Relaxed structures from a DFT study of Mo on Hf's site in HfO2 (Pca21)

They can include metastable forms and reference structures, such as a clean host or a free molecule. Learned potentials proposed many of the starting structures, and made any amorphous part.

A periodic cell (Hf31MoO64, charge -4), relaxed in HSE06:
96
Lattice="10.4923 0 0 5.2462 -10.0601 0 5.2462 0 -10.1175" pbc="T T T"
Hf 13.132 -6.46 -9.948
Mo 11.269 -8.659 -9.827
O 14.564 -9.919 -8.905
O 19.763 -9.878 -8.884
O 17.143 -5.236 -8.854
O 9.257 -4.817 -8.864
O 11.896 -0.196 -8.9
O 11.866 -5.22 -8.806
O 14.508 -4.854 -8.833
O 6.625 -0.35 -8.792
O 16.426 -7.91 -8.308
O 8.539 -7.15 -8.263
O 5.919 -2.91 -8.277
O 11.216 -2.872 -8.304
O 8.583 -2.191 -8.325
O 13.821 -2.193 -8.294
O 13.818 -7.128 -8.087
O 11.025 -8.035 -7.761
Hf 18.243 -8.912 -7.667
Hf 12.881 -8.874 -7.643
Hf 10.313 -6.2 -7.567
Hf 15.596 -6.191 -7.578
Hf 12.967 -3.893 -7.589
Hf 7.69 -3.844 -7.609
Hf 5.06 -1.153 -7.623
Hf 10.317 -1.193 -7.63
O 9.106 -9.871 -6.352
O 14.367 -9.903 -6.395
O 11.762 -0.232 -6.406
O 6.476 -5.23 -6.3
O 11.736 -5.245 -6.292
O 9.094 -4.836 -6.334
O 14.36 -4.821 -6.29
O 6.487 -0.234 -6.302
O 7.214 -7.923 -5.837
O 15.088 -7.182 -5.762
O 7.187 -2.879 -5.779
O 12.428 -2.887 -5.775
O 4.562 -2.185 -5.765
O 9.814 -2.188 -5.798
O 9.813 -7.129 -5.683
O 12.508 -7.943 -5.587
Hf 15.921 -8.922 -5.174
Hf 10.704 -8.852 -5.106
Hf 8.044 -6.223 -5.055
Hf 8.056 -1.172 -5.087
Hf 13.313 -1.192 -5.104
Hf 13.355 -6.212 -4.996
Hf 5.438 -3.875 -5.011
Hf 10.681 -3.869 -5.035
O 9.288 -9.89 -3.865
O 14.536 -9.871 -3.875
O 11.879 -0.23 -3.893
O 6.733 -5.204 -3.761
O 11.94 -5.216 -3.768
O 9.313 -4.865 -3.797
O 6.66 -0.204 -3.804
O 14.601 -4.89 -3.749
O 5.939 -7.909 -3.457
O 8.6 -7.238 -3.31
O 3.315 -2.178 -3.275
O 8.576 -2.207 -3.303
O 11.159 -7.909 -3.204
O 13.845 -7.198 -3.171
O 11.185 -2.866 -3.243
O 5.95 -2.841 -3.248
Hf 7.646 -8.921 -2.636
Hf 12.933 -8.896 -2.551
Hf 5.068 -1.155 -2.557
Hf 10.271 -6.215 -2.491
Hf 7.715 -3.859 -2.47
Hf 12.947 -3.848 -2.487
Hf 10.298 -1.14 -2.517
Hf 5.179 -6.355 -2.385
O 14.173 -10.031 -1.425
O 1.233 -0.188 -1.357
O 9.08 -9.799 -1.347
O 11.7 -5.245 -1.255
O 9.09 -4.839 -1.273
O 6.393 -0.174 -1.285
O 7.008 -7.601 -1.236
O 6.397 -5.093 -1.238
O 3.812 -4.821 -1.248
O 4.504 -2.134 -0.758
O 12.405 -7.909 -0.71
O 9.726 -7.208 -0.659
O 1.895 -2.846 -0.715
O 7.147 -2.804 -0.715
O 9.79 -2.199 -0.723
O 4.556 -7.173 -0.647
Hf 10.644 -8.893 -0.027
Hf 13.338 -6.237 -0.005
Hf 10.64 -3.891 -0.001
Hf 5.376 -3.806 -0.004
Hf 8.074 -1.134 -0.013
Hf 2.729 -1.024 -0.043

A periodic cell (Hf31MoO64, charge +2), relaxed in DD-RSH-CAM:
96
Lattice="10.4923 0 0 5.2462 -10.0601 0 5.2462 0 -10.1175" pbc="T T T"
Mo 10.673 -8.901 -10.115
Hf 15.926 -8.882 -10.089
Hf 13.294 -6.207 -10.084
Hf 10.676 -3.884 -10.095
Hf 15.888 -3.839 -10.108
Hf 8.093 -1.226 -10.057
Hf 13.277 -1.194 -10.116
Hf 18.446 -6.182 -10.045
O 19.961 -9.83 -8.949
O 6.707 -0.155 -8.88
O 14.597 -9.905 -8.836
O 11.908 -5.224 -8.831
O 17.143 -5.188 -8.839
O 9.287 -4.86 -8.846
O 14.523 -4.849 -8.847
O 11.998 -0.13 -8.823
O 11.155 -7.936 -8.471
O 16.453 -7.841 -8.329
O 8.573 -7.19 -8.301
O 13.82 -7.213 -8.309
O 5.983 -2.836 -8.331
O 11.229 -2.834 -8.342
O 8.614 -2.183 -8.298
O 13.853 -2.135 -8.329
Hf 12.983 -8.902 -7.585
Hf 10.322 -6.199 -7.568
Hf 7.705 -3.847 -7.553
Hf 12.947 -3.833 -7.573
Hf 5.111 -1.184 -7.571
Hf 18.169 -8.823 -7.515
Hf 15.549 -6.192 -7.548
Hf 10.364 -1.179 -7.536
O 9.075 -9.881 -6.368
O 14.318 -9.873 -6.312
O 6.449 -5.197 -6.315
O 11.693 -5.19 -6.316
O 9.086 -4.859 -6.327
O 14.307 -4.845 -6.313
O 6.464 -0.17 -6.336
O 11.689 -0.153 -6.272
O 12.358 -7.845 -5.868
O 7.127 -7.859 -5.767
O 9.754 -7.226 -5.813
O 15.009 -7.207 -5.769
O 7.152 -2.842 -5.789
O 12.39 -2.821 -5.81
O 4.531 -2.164 -5.798
O 9.776 -2.177 -5.776
Hf 10.661 -8.885 -5.055
Hf 13.263 -6.205 -5.051
Hf 5.408 -3.83 -5.051
Hf 15.89 -8.872 -5.006
Hf 8.044 -6.191 -5.045
Hf 10.668 -3.849 -5.037
Hf 8.035 -1.17 -5.048
Hf 13.283 -1.163 -5.042
O 9.277 -9.867 -3.799
O 14.517 -9.886 -3.776
O 6.645 -5.215 -3.787
O 11.916 -5.204 -3.777
O 9.281 -4.853 -3.791
O 14.531 -4.839 -3.796
O 6.652 -0.178 -3.797
O 11.915 -0.187 -3.717
O 11.223 -7.861 -3.287
O 8.577 -7.207 -3.25
O 5.968 -2.855 -3.254
O 11.217 -2.854 -3.254
O 3.348 -2.199 -3.282
O 8.584 -2.181 -3.25
O 5.976 -7.871 -3.231
O 13.859 -7.22 -3.249
Hf 5.1 -6.165 -2.595
Hf 7.719 -8.867 -2.509
Hf 12.931 -8.877 -2.525
Hf 10.322 -6.201 -2.515
Hf 7.704 -3.858 -2.515
Hf 12.949 -3.859 -2.508
Hf 5.063 -1.185 -2.525
Hf 10.295 -1.196 -2.529
O 9.027 -9.937 -1.256
O 3.824 -5.001 -1.252
O 9.068 -4.861 -1.254
O 6.444 -0.181 -1.252
O 14.33 -9.85 -1.23
O 6.445 -5.271 -1.248
O 11.674 -5.193 -1.24
O 1.055 -0.058 -1.177
O 9.744 -7.251 -0.75
O 4.528 -2.246 -0.754
O 12.419 -7.854 -0.74
O 7.16 -2.872 -0.727
O 1.896 -2.818 -0.749
O 9.763 -2.176 -0.748
O 7.131 -7.971 -0.611
O 4.64 -7.464 -0.642

A periodic cell (Hf31MoO64, charge +1, net moment 1 μB), relaxed in DD-RSH-CAM:
96
Lattice="10.4923 0 0 5.2462 -10.0601 0 5.2462 0 -10.1175" pbc="T T T"
Mo 10.692 -8.863 -10.112
Hf 15.912 -8.882 -10.097
Hf 13.286 -6.197 -10.096
Hf 18.504 -6.214 -10.079
Hf 10.673 -3.857 -10.099
Hf 15.902 -3.844 -10.106
Hf 8.056 -1.197 -10.078
Hf 13.303 -1.163 -10.105
O 19.853 -9.813 -8.882
O 17.155 -5.201 -8.853
O 6.658 -0.173 -8.873
O 14.554 -9.893 -8.84
O 11.905 -5.221 -8.835
O 9.294 -4.854 -8.848
O 14.526 -4.855 -8.85
O 11.944 -0.158 -8.836
O 11.15 -7.949 -8.454
O 16.45 -7.866 -8.325
O 8.572 -7.184 -8.299
O 13.808 -7.218 -8.321
O 5.969 -2.846 -8.322
O 11.215 -2.846 -8.321
O 8.594 -2.179 -8.311
O 13.839 -2.147 -8.32
Hf 12.964 -8.908 -7.585
Hf 18.198 -8.859 -7.56
Hf 10.315 -6.201 -7.574
Hf 15.561 -6.206 -7.566
Hf 7.699 -3.851 -7.568
Hf 12.948 -3.838 -7.572
Hf 5.089 -1.165 -7.59
Hf 10.345 -1.179 -7.556
O 9.074 -9.886 -6.333
O 14.314 -9.881 -6.316
O 6.445 -5.203 -6.32
O 11.691 -5.195 -6.32
O 9.081 -4.863 -6.328
O 14.311 -4.854 -6.317
O 6.458 -0.173 -6.33
O 11.696 -0.167 -6.296
O 12.368 -7.853 -5.859
O 7.146 -7.874 -5.782
O 9.768 -7.221 -5.806
O 15.012 -7.216 -5.791
O 7.159 -2.853 -5.782
O 12.399 -2.839 -5.796
O 4.535 -2.173 -5.795
O 9.777 -2.177 -5.782
Hf 10.663 -8.885 -5.051
Hf 13.276 -6.209 -5.053
Hf 15.905 -8.875 -5.031
Hf 8.036 -6.203 -5.047
Hf 5.411 -3.842 -5.046
Hf 10.665 -3.847 -5.04
Hf 8.037 -1.179 -5.041
Hf 13.291 -1.177 -5.043
O 9.288 -9.874 -3.788
O 14.535 -9.885 -3.778
O 6.659 -5.209 -3.784
O 11.916 -5.202 -3.788
O 9.287 -4.853 -3.791
O 14.538 -4.853 -3.788
O 6.667 -0.168 -3.793
O 11.922 -0.185 -3.745
O 5.978 -7.872 -3.262
O 11.223 -7.865 -3.279
O 8.583 -7.206 -3.253
O 13.846 -7.216 -3.265
O 5.971 -2.848 -3.255
O 11.216 -2.847 -3.255
O 3.352 -2.19 -3.266
O 8.591 -2.171 -3.244
Hf 7.709 -8.872 -2.515
Hf 12.951 -8.873 -2.512
Hf 5.093 -6.201 -2.542
Hf 10.326 -6.203 -2.516
Hf 12.953 -3.857 -2.515
Hf 7.704 -3.847 -2.511
Hf 5.078 -1.181 -2.517
Hf 10.317 -1.179 -2.509
O 9.048 -9.908 -1.255
O 6.454 -5.226 -1.253
O 11.69 -5.199 -1.253
O 3.83 -4.929 -1.252
O 9.076 -4.853 -1.256
O 6.459 -0.176 -1.257
O 14.358 -9.832 -1.224
O 1.122 -0.067 -1.207
O 7.093 -7.914 -0.674
O 12.384 -7.863 -0.738
O 4.559 -7.354 -0.716
O 9.739 -7.236 -0.744
O 1.9 -2.824 -0.749
O 7.165 -2.849 -0.718
O 4.528 -2.204 -0.737
O 9.778 -2.169 -0.732

A periodic cell (Hf31MoO64, net moment 2 μB), relaxed in DD-RSH-CAM:
96
Lattice="10.4923 0 0 5.2462 -10.0601 0 5.2462 0 -10.1175" pbc="T T T"
Mo 10.7 -8.904 -10.073
Hf 15.906 -8.887 -10.105
Hf 13.274 -6.211 -10.101
Hf 18.54 -6.231 -10.088
Hf 15.908 -3.86 -10.102
Hf 10.665 -3.847 -10.097
Hf 8.037 -1.18 -10.099
Hf 13.299 -1.161 -10.109
O 19.786 -9.849 -8.869
O 6.634 -0.177 -8.857
O 14.525 -9.882 -8.848
O 11.913 -5.204 -8.842
O 17.159 -5.208 -8.846
O 9.295 -4.851 -8.841
O 14.531 -4.852 -8.843
O 11.909 -0.179 -8.845
O 11.212 -7.883 -8.401
O 16.45 -7.881 -8.32
O 8.578 -7.195 -8.288
O 13.826 -7.214 -8.318
O 5.96 -2.852 -8.313
O 11.207 -2.849 -8.308
O 8.578 -2.175 -8.312
O 13.831 -2.162 -8.314
Hf 12.947 -8.891 -7.582
Hf 18.193 -8.88 -7.577
Hf 10.324 -6.205 -7.577
Hf 15.57 -6.206 -7.575
Hf 7.699 -3.856 -7.569
Hf 12.948 -3.845 -7.571
Hf 5.075 -1.168 -7.583
Hf 10.324 -1.177 -7.572
O 9.072 -9.886 -6.326
O 14.316 -9.883 -6.322
O 6.447 -5.208 -6.315
O 11.697 -5.203 -6.318
O 9.077 -4.857 -6.317
O 14.318 -4.854 -6.312
O 6.451 -0.174 -6.323
O 11.697 -0.179 -6.312
O 7.156 -7.88 -5.788
O 12.389 -7.867 -5.82
O 9.783 -7.216 -5.794
O 15.019 -7.216 -5.794
O 7.158 -2.854 -5.78
O 12.404 -2.849 -5.782
O 4.534 -2.181 -5.786
O 9.781 -2.178 -5.784
Hf 10.664 -8.887 -5.042
Hf 15.91 -8.882 -5.046
Hf 8.039 -6.206 -5.045
Hf 13.289 -6.209 -5.042
Hf 5.417 -3.855 -5.035
Hf 10.663 -3.85 -5.04
Hf 8.04 -1.181 -5.043
Hf 13.291 -1.177 -5.039
O 9.292 -9.886 -3.79
O 14.539 -9.885 -3.791
O 6.674 -5.207 -3.781
O 11.918 -5.206 -3.789
O 9.295 -4.856 -3.785
O 14.544 -4.864 -3.776
O 6.673 -0.173 -3.79
O 11.915 -0.182 -3.767
O 5.97 -7.873 -3.28
O 11.217 -7.875 -3.263
O 8.591 -7.215 -3.261
O 13.836 -7.219 -3.258
O 5.966 -2.847 -3.252
O 3.344 -2.188 -3.254
O 11.213 -2.85 -3.249
O 8.592 -2.175 -3.25
Hf 7.688 -8.872 -2.505
Hf 12.958 -8.886 -2.508
Hf 5.085 -6.231 -2.493
Hf 10.326 -6.208 -2.512
Hf 12.951 -3.862 -2.509
Hf 7.704 -3.849 -2.511
Hf 5.079 -1.176 -2.517
Hf 10.325 -1.168 -2.502
O 9.068 -9.889 -1.26
O 14.347 -9.872 -1.257
O 6.449 -5.202 -1.252
O 11.696 -5.21 -1.257
O 9.069 -4.859 -1.255
O 6.457 -0.179 -1.26
O 3.829 -4.883 -1.246
O 1.19 -0.142 -1.217
O 7.115 -7.871 -0.742
O 12.389 -7.882 -0.727
O 4.533 -7.267 -0.701
O 9.759 -7.223 -0.733
O 1.907 -2.846 -0.729
O 7.157 -2.845 -0.721
O 4.526 -2.183 -0.728
O 9.778 -2.184 -0.725

A periodic cell (Hf31MoO64, charge -1, net moment 3 μB), relaxed in DD-RSH-CAM:
96
Lattice="10.4923 0 0 5.2462 -10.0601 0 5.2462 0 -10.1175" pbc="T T T"
Hf 15.896 -8.882 -10.113
Hf 13.286 -6.192 -10.108
Hf 18.556 -6.235 -10.103
Hf 15.916 -3.865 -10.107
Hf 10.656 -3.849 -10.112
Mo 10.802 -8.799 -9.93
O 14.524 -9.882 -8.859
O 19.769 -9.871 -8.872
O 11.898 -0.182 -8.862
O 11.904 -5.209 -8.843
O 17.154 -5.216 -8.845
O 9.281 -4.833 -8.845
O 14.531 -4.848 -8.843
O 6.667 -0.178 -8.825
O 16.451 -7.886 -8.313
O 8.577 -7.184 -8.286
O 13.829 -7.21 -8.32
O 5.957 -2.851 -8.314
O 11.209 -2.852 -8.321
O 8.577 -2.173 -8.315
O 13.83 -2.175 -8.303
O 11.206 -7.863 -8.157
Hf 12.96 -8.879 -7.553
Hf 18.205 -8.89 -7.605
Hf 15.575 -6.206 -7.58
Hf 7.692 -3.849 -7.581
Hf 12.948 -3.85 -7.571
Hf 5.074 -1.158 -7.598
Hf 10.32 -1.177 -7.594
Hf 10.305 -6.169 -7.548
O 9.083 -9.874 -6.33
O 14.335 -9.888 -6.332
O 6.443 -5.208 -6.315
O 11.696 -5.197 -6.306
O 14.319 -4.851 -6.314
O 9.062 -4.846 -6.308
O 6.458 -0.182 -6.313
O 11.711 -0.184 -6.343
O 7.168 -7.886 -5.797
O 15.028 -7.212 -5.798
O 7.155 -2.854 -5.786
O 12.404 -2.85 -5.781
O 4.536 -2.175 -5.788
O 9.786 -2.181 -5.803
O 12.431 -7.899 -5.736
O 9.788 -7.19 -5.748
Hf 15.92 -8.892 -5.066
Hf 8.045 -1.181 -5.05
Hf 13.292 -1.173 -5.054
Hf 10.667 -8.88 -5.047
Hf 8.034 -6.216 -5.032
Hf 13.297 -6.206 -5.03
Hf 5.415 -3.852 -5.04
Hf 10.66 -3.84 -5.024
O 9.285 -9.885 -3.798
O 14.54 -9.88 -3.823
O 6.677 -5.197 -3.787
O 11.919 -5.208 -3.786
O 9.297 -4.863 -3.786
O 14.544 -4.864 -3.779
O 6.665 -0.189 -3.789
O 11.906 -0.173 -3.821
O 5.965 -7.875 -3.289
O 5.957 -2.847 -3.255
O 3.332 -2.182 -3.261
O 8.594 -2.207 -3.298
O 11.192 -7.89 -3.25
O 8.575 -7.214 -3.241
O 13.828 -7.212 -3.247
O 11.206 -2.853 -3.243
Hf 7.667 -8.899 -2.507
Hf 12.949 -8.902 -2.516
Hf 5.078 -6.243 -2.48
Hf 10.324 -6.215 -2.517
Hf 12.947 -3.856 -2.509
Hf 7.704 -3.849 -2.522
Hf 5.072 -1.17 -2.522
Hf 10.316 -1.151 -2.492
O 14.207 -10.015 -1.361
O 9.073 -9.868 -1.264
O 6.454 -5.197 -1.257
O 11.703 -5.221 -1.264
O 3.832 -4.85 -1.254
O 9.074 -4.851 -1.262
O 1.25 -0.237 -1.298
O 6.402 -0.171 -1.261
O 7.171 -7.852 -0.741
O 12.402 -7.896 -0.72
O 4.533 -7.205 -0.717
O 9.786 -7.193 -0.717
O 1.921 -2.878 -0.708
O 7.145 -2.845 -0.738
O 4.518 -2.176 -0.732
O 9.781 -2.21 -0.722
Hf 2.768 -1.162 -0.011
Hf 8.042 -1.167 -0.001

A periodic cell (Hf31MoO64, charge -2, net moment 2 μB), relaxed in DD-RSH-CAM:
96
Lattice="10.4923 0 0 5.2462 -10.0601 0 5.2462 0 -10.1175" pbc="T T T"
Hf 18.585 -6.251 -10.101
Hf 13.284 -6.196 -10.11
Hf 15.92 -3.87 -10.102
Hf 10.646 -3.836 -10.109
Hf 13.299 -1.157 -10.11
Mo 11.009 -8.809 -9.852
O 14.524 -9.901 -8.894
O 19.786 -9.885 -8.877
O 17.154 -5.236 -8.852
O 11.9 -0.183 -8.871
O 11.892 -5.233 -8.838
O 9.275 -4.83 -8.842
O 14.525 -4.839 -8.844
O 6.635 -0.351 -8.771
O 16.441 -7.903 -8.305
O 8.556 -7.17 -8.27
O 13.825 -7.187 -8.318
O 5.931 -2.905 -8.286
O 11.214 -2.861 -8.317
O 8.59 -2.198 -8.327
O 13.825 -2.189 -8.295
O 11.11 -7.908 -7.985
Hf 12.89 -8.88 -7.635
Hf 18.226 -8.9 -7.622
Hf 15.571 -6.21 -7.587
Hf 7.683 -3.853 -7.587
Hf 12.945 -3.865 -7.568
Hf 5.063 -1.17 -7.595
Hf 10.311 -1.175 -7.606
Hf 10.293 -6.161 -7.528
O 14.338 -9.891 -6.374
O 11.722 -0.198 -6.358
O 9.086 -9.876 -6.333
O 6.442 -5.217 -6.31
O 11.694 -5.193 -6.296
O 14.32 -4.854 -6.308
O 9.055 -4.839 -6.302
O 6.455 -0.186 -6.299
O 7.178 -7.898 -5.809
O 15.036 -7.207 -5.798
O 7.156 -2.852 -5.788
O 12.406 -2.854 -5.775
O 4.531 -2.183 -5.765
O 9.789 -2.178 -5.81
O 12.446 -7.899 -5.699
O 9.783 -7.163 -5.711
Hf 10.68 -8.864 -5.067
Hf 15.913 -8.9 -5.105
Hf 8.043 -1.16 -5.077
Hf 13.293 -1.172 -5.059
Hf 8.026 -6.218 -5.032
Hf 13.31 -6.216 -5.015
Hf 5.418 -3.86 -5.03
Hf 10.66 -3.832 -5.018
O 9.284 -9.879 -3.817
O 14.537 -9.87 -3.848
O 6.695 -5.185 -3.777
O 11.926 -5.205 -3.781
O 9.303 -4.854 -3.78
O 14.563 -4.872 -3.764
O 6.661 -0.189 -3.791
O 11.892 -0.187 -3.825
O 5.959 -7.871 -3.349
O 8.587 -7.207 -3.259
O 5.957 -2.836 -3.255
O 3.325 -2.176 -3.256
O 8.601 -2.2 -3.316
O 11.186 -7.889 -3.24
O 13.833 -7.204 -3.212
O 11.204 -2.852 -3.237
Hf 7.664 -8.884 -2.548
Hf 12.939 -8.902 -2.525
Hf 10.325 -6.208 -2.521
Hf 12.953 -3.857 -2.501
Hf 7.704 -3.83 -2.517
Hf 5.066 -1.157 -2.532
Hf 10.309 -1.139 -2.493
Hf 5.107 -6.276 -2.434
O 8.914 0 -1.407
O 9.057 -9.85 -1.288
O 11.703 -5.215 -1.267
O 6.447 -5.143 -1.254
O 9.07 -4.85 -1.261
O 1.233 -0.18 -1.279
O 6.378 -0.157 -1.265
O 3.828 -4.847 -1.247
O 7.164 -7.736 -0.912
O 12.417 -7.904 -0.714
O 4.587 -7.188 -0.669
O 9.8 -7.181 -0.709
O 1.916 -2.864 -0.709
O 7.146 -2.824 -0.733
O 4.513 -2.169 -0.742
O 9.789 -2.212 -0.723
Hf 10.644 -8.878 0
Hf 2.768 -1.14 -0.014

A periodic cell (Hf31MoO64, charge -3, net moment 1 μB), relaxed in DD-RSH-CAM:
96
Lattice="10.4923 0 0 5.2462 -10.0601 0 5.2462 0 -10.1175" pbc="T T T"
Hf 15.879 -3.896 -10.109
Hf 10.637 -3.825 -10.109
Hf 13.133 -6.404 -9.986
Mo 11.134 -8.611 -9.838
O 14.535 -9.902 -8.901
O 19.778 -9.863 -8.884
O 17.148 -5.223 -8.851
O 9.269 -4.828 -8.859
O 11.902 -0.182 -8.89
O 11.879 -5.2 -8.801
O 14.516 -4.854 -8.831
O 6.65 -0.276 -8.813
O 16.436 -7.899 -8.318
O 8.558 -7.162 -8.282
O 5.945 -2.879 -8.304
O 11.224 -2.85 -8.316
O 8.589 -2.193 -8.34
O 13.838 -2.183 -8.301
O 13.81 -7.143 -8.15
O 11.057 -8.022 -7.801
Hf 12.907 -8.886 -7.609
Hf 18.243 -8.904 -7.647
Hf 10.314 -6.192 -7.552
Hf 15.586 -6.198 -7.575
Hf 12.97 -3.872 -7.575
Hf 7.692 -3.849 -7.596
Hf 10.32 -1.181 -7.619
Hf 5.081 -1.137 -7.629
O 14.359 -9.906 -6.379
O 11.747 -0.215 -6.389
O 9.104 -9.88 -6.349
O 6.462 -5.218 -6.305
O 11.723 -5.226 -6.291
O 9.082 -4.85 -6.327
O 14.347 -4.837 -6.295
O 6.488 -0.227 -6.303
O 7.2 -7.91 -5.837
O 15.066 -7.2 -5.783
O 7.18 -2.873 -5.786
O 12.419 -2.874 -5.779
O 4.554 -2.189 -5.786
O 9.802 -2.195 -5.817
O 9.8 -7.151 -5.7
O 12.492 -7.939 -5.627
Hf 10.698 -8.861 -5.092
Hf 15.921 -8.915 -5.142
Hf 8.06 -1.181 -5.067
Hf 13.316 -1.192 -5.093
Hf 8.041 -6.225 -5.045
Hf 13.337 -6.215 -5.007
Hf 5.433 -3.864 -5.019
Hf 10.675 -3.86 -5.025
O 14.551 -9.888 -3.86
O 11.897 -0.218 -3.869
O 9.301 -9.902 -3.848
O 6.724 -5.196 -3.763
O 11.942 -5.209 -3.776
O 9.317 -4.877 -3.791
O 14.594 -4.895 -3.761
O 6.671 -0.195 -3.798
O 5.952 -7.894 -3.432
O 8.6 -7.24 -3.303
O 5.963 -2.837 -3.258
O 3.333 -2.192 -3.279
O 8.601 -2.217 -3.304
O 11.171 -7.902 -3.223
O 13.844 -7.208 -3.202
O 11.2 -2.859 -3.245
Hf 7.664 -8.926 -2.621
Hf 12.936 -8.895 -2.538
Hf 10.277 -6.225 -2.487
Hf 7.719 -3.857 -2.476
Hf 12.952 -3.861 -2.503
Hf 5.077 -1.163 -2.546
Hf 10.317 -1.142 -2.492
Hf 5.151 -6.319 -2.425
O 14.167 -10.048 -1.419
O 9.052 -9.849 -1.312
O 11.687 -5.233 -1.257
O 9.069 -4.863 -1.264
O 3.807 -4.835 -1.253
O 1.257 -0.165 -1.311
O 6.383 -0.162 -1.279
O 7.04 -7.66 -1.166
O 6.402 -5.12 -1.235
O 4.508 -2.161 -0.755
O 12.392 -7.895 -0.724
O 4.54 -7.179 -0.687
O 9.714 -7.226 -0.673
O 1.9 -2.859 -0.726
O 7.144 -2.807 -0.728
O 9.79 -2.208 -0.725
Hf 10.646 -8.892 -0.013
Hf 13.327 -6.232 -0.002
Hf 2.752 -1.128 -0.036
Hf 8.069 -1.143 0

A periodic cell (Hf31MoO64, charge -4), relaxed in DD-RSH-CAM:
96
Lattice="10.4923 0 0 5.2462 -10.0601 0 5.2462 0 -10.1175" pbc="T T T"
Hf 18.581 -6.237 -10.116
Hf 15.882 -3.892 -10.111
Hf 13.139 -6.457 -9.951
Mo 11.275 -8.655 -9.833
O 14.57 -9.934 -8.905
O 19.757 -9.897 -8.87
O 17.148 -5.225 -8.85
O 9.265 -4.827 -8.861
O 11.902 -0.186 -8.897
O 11.873 -5.219 -8.807
O 14.517 -4.863 -8.829
O 6.633 -0.342 -8.785
O 16.434 -7.903 -8.319
O 8.544 -7.157 -8.269
O 5.929 -2.902 -8.287
O 11.224 -2.866 -8.316
O 8.592 -2.201 -8.333
O 13.832 -2.207 -8.302
O 13.83 -7.133 -8.1
O 11.035 -8.022 -7.768
Hf 18.245 -8.912 -7.658
Hf 12.882 -8.87 -7.637
Hf 10.311 -6.199 -7.558
Hf 15.598 -6.194 -7.571
Hf 12.968 -3.895 -7.584
Hf 7.693 -3.844 -7.602
Hf 5.066 -1.153 -7.618
Hf 10.318 -1.195 -7.622
O 14.362 -9.912 -6.391
O 11.752 -0.221 -6.401
O 9.1 -9.881 -6.347
O 6.468 -5.219 -6.297
O 11.726 -5.232 -6.291
O 9.083 -4.846 -6.33
O 14.352 -4.833 -6.288
O 6.479 -0.221 -6.296
O 7.204 -7.913 -5.845
O 15.079 -7.191 -5.769
O 7.177 -2.868 -5.79
O 12.419 -2.877 -5.786
O 4.552 -2.192 -5.775
O 9.804 -2.196 -5.806
O 9.802 -7.139 -5.691
O 12.497 -7.932 -5.595
Hf 15.92 -8.92 -5.162
Hf 10.701 -8.85 -5.096
Hf 8.053 -1.171 -5.08
Hf 13.312 -1.192 -5.096
Hf 8.042 -6.225 -5.048
Hf 13.354 -6.213 -4.989
Hf 5.435 -3.872 -5.007
Hf 10.68 -3.866 -5.029
O 9.296 -9.901 -3.858
O 14.545 -9.885 -3.872
O 11.893 -0.213 -3.888
O 6.744 -5.188 -3.764
O 11.951 -5.202 -3.769
O 9.325 -4.877 -3.797
O 14.61 -4.9 -3.751
O 6.668 -0.192 -3.8
O 5.951 -7.899 -3.46
O 8.608 -7.244 -3.316
O 11.195 -2.857 -3.252
O 5.959 -2.831 -3.261
O 3.325 -2.188 -3.283
O 8.586 -2.216 -3.312
O 11.168 -7.9 -3.211
O 13.854 -7.21 -3.181
Hf 7.649 -8.915 -2.619
Hf 12.933 -8.895 -2.541
Hf 10.274 -6.215 -2.486
Hf 7.717 -3.855 -2.466
Hf 12.95 -3.846 -2.481
Hf 5.071 -1.156 -2.55
Hf 10.302 -1.143 -2.508
Hf 5.181 -6.354 -2.38
O 14.157 -10.052 -1.43
O 1.238 -0.191 -1.359
O 9.073 -9.816 -1.342
O 11.69 -5.233 -1.255
O 9.085 -4.846 -1.277
O 6.383 -0.162 -1.283
O 7.002 -7.583 -1.241
O 6.385 -5.08 -1.245
O 3.801 -4.828 -1.246
O 4.497 -2.146 -0.768
O 12.394 -7.901 -0.719
O 4.543 -7.167 -0.657
O 9.72 -7.219 -0.671
O 1.887 -2.841 -0.722
O 7.137 -2.797 -0.725
O 9.78 -2.21 -0.731
Hf 10.642 -8.895 -0.019
Hf 5.373 -3.808 0.001
Hf 8.072 -1.14 -0.002
Hf 2.727 -1.033 -0.036
